Relaxed structures: Na3Sn2F6Cl

In Na3Sn2F6Cl, one Sn atom in 4 was replaced by Pb or Bi. All runs used one cell of 24 atoms, in which the atoms and the lattice relaxed.

Na3Sn2F6Cl (R-3c), relaxed in PBEsol:
{"group": "R-3c", "cell": {"a": 5.717, "c": 43.028}, "sites": [["Cl", "6a", 0, 0, 0.25], ["F", "36f", 0.0415, 0.417, 0.3063], ["Na", "6b", 0, 0, 0], ["Na", "12c", 0, 0, 0.1844], ["Sn", "12c", 0, 0, 0.1074]]}

Pb substituting for Sn in Na3Sn2F6Cl (R-3c), 1 in 4, relaxed in r2SCAN:
24
Lattice="2.8597 4.9531 0 -2.8597 4.9531 0 0 -3.3021 14.4611" pbc="T T T"
Na 0 0 0.041
Na 0 6.604 0.723
F -0.608 1.865 1.2
F 1.548 3.495 1.2
F -0.941 4.547 1.2
Sn 0 3.302 2.563
Cl 0 6.604 3.645
Sn 0 0 4.677
F -0.597 1.428 6.082
F 1.921 3.722 6.082
F -1.324 4.756 6.082
Na 0 6.604 6.421
Na 0 3.302 7.169
Na 0 0 7.948
F 1.314 1.88 8.362
F -1.888 2.875 8.362
F 0.575 5.151 8.362
Sn 0 6.604 9.721
Cl 0 0 10.785
Pb 0 3.302 11.859
F 0.959 2.006 13.355
F -1.602 3.12 13.355
F 0.643 4.781 13.355
Na 0 0 13.757

Pb substituting for Sn in Na3Sn2F6Cl (R-3c), 1 in 4, relaxed in PBEsol:
24
Lattice="2.8581 4.9503 0 -2.8581 4.9503 0 0 -3.3002 14.4769" pbc="T T T"
Na 0 0 0.037
Na 0 6.6 0.731
F -0.606 1.854 1.223
F 1.555 3.499 1.223
F -0.95 4.548 1.223
Sn 0 3.3 2.592
Cl 0 6.6 3.644
Sn 0 0 4.655
F -0.596 1.437 6.064
F 1.912 3.716 6.064
F -1.316 4.748 6.064
Na 0 6.6 6.421
Na 0 3.3 7.179
Na 0 0 7.962
F 1.305 1.882 8.394
F -1.881 2.88 8.394
F 0.576 5.139 8.394
Sn 0 6.6 9.758
Cl 0 0 10.801
Pb 0 3.3 11.853
F 0.962 2.002 13.348
F -1.605 3.116 13.348
F 0.643 4.783 13.348
Na 0 0 13.765

Bi substituting for Sn in Na3Sn2F6Cl (R-3c), 1 in 4, spin-polarized, relaxed in r2SCAN:
24
Lattice="2.8658 5.0389 -0.126 -2.7877 4.9934 -0.1211 -0.0379 -3.7036 14.1592" pbc="T T T"
Na -0.016 6.528 0.532
F 1.538 3.432 1.033
F -0.949 4.424 0.985
F -0.605 1.755 1.062
Sn -0.013 3.231 2.404
Cl -0.046 6.56 3.379
Sn -0.041 -0.055 4.58
F -0.62 1.427 5.921
F 1.877 3.789 5.881
F -1.293 4.788 5.865
Na -0.021 6.677 6.208
Na -0.014 3.35 7.019
Na -0.027 0.011 7.819
F -1.943 2.873 8.1
F 1.241 1.912 8.236
F 0.594 5.217 8.27
Sn 0.056 6.812 9.535
Cl 0.539 -0.172 10.559
Bi 0.043 2.61 11.251
F 0.591 4.277 12.615
F 0.849 1.562 12.944
F -1.544 2.614 12.875
Na -0.044 -0.558 13.325
Na 0.017 6.151 13.847

Bi substituting for Sn in Na3Sn2F6Cl (R-3c), 1 in 4, spin-polarized, relaxed in PBEsol:
24
Lattice="2.8767 5.0424 -0.138 -2.7759 4.9842 -0.1328 -0.0467 -3.7338 14.2004" pbc="T T T"
Na 0.005 6.509 0.533
F -0.937 4.412 0.987
F -0.594 1.736 1.091
F 1.564 3.432 1.053
Sn 0.006 3.228 2.428
Cl -0.087 6.512 3.37
Sn -0.044 -0.061 4.566
F -0.628 1.441 5.888
F 1.865 3.788 5.859
F -1.29 4.775 5.856
Na -0.017 6.669 6.191
Na -0.017 3.345 7.035
Na -0.037 0.004 7.842
F -1.962 2.856 8.102
F 1.205 1.904 8.284
F 0.614 5.202 8.3
Sn 0.063 6.808 9.559
Cl 0.664 -0.214 10.59
Bi 0.042 2.567 11.26
F 0.615 4.24 12.605
F -1.54 2.571 12.879
F 0.858 1.525 12.967
Na -0.042 -0.592 13.356
Na 0.036 6.107 13.864
